Relaxed structures: Cs2Te

The crystal structure of Cs2Te was changed from P63/mmc to Fm-3m or Fdd2. The composition was held, and the atoms and the lattice relaxed within each structure's symmetry.

Cs2Te (Fm-3m), relaxed in PBEsol (GPAW):
{"group": "Fm-3m", "cell": {"a": 8.789}, "sites": [["Cs", "8c", 0.25, 0.25, 0.25], ["Te", "4a", 0, 0, 0]]}

Cs2Te (Fdd2), relaxed in PBEsol (GPAW):
{"group": "Fdd2", "cell": {"a": 11.223, "b": 19.935, "c": 5.719}, "sites": [["Cs", "16b", 0.0683, 0.183, 0.796], ["Te", "8a", 0, 0, 0.0315]]}
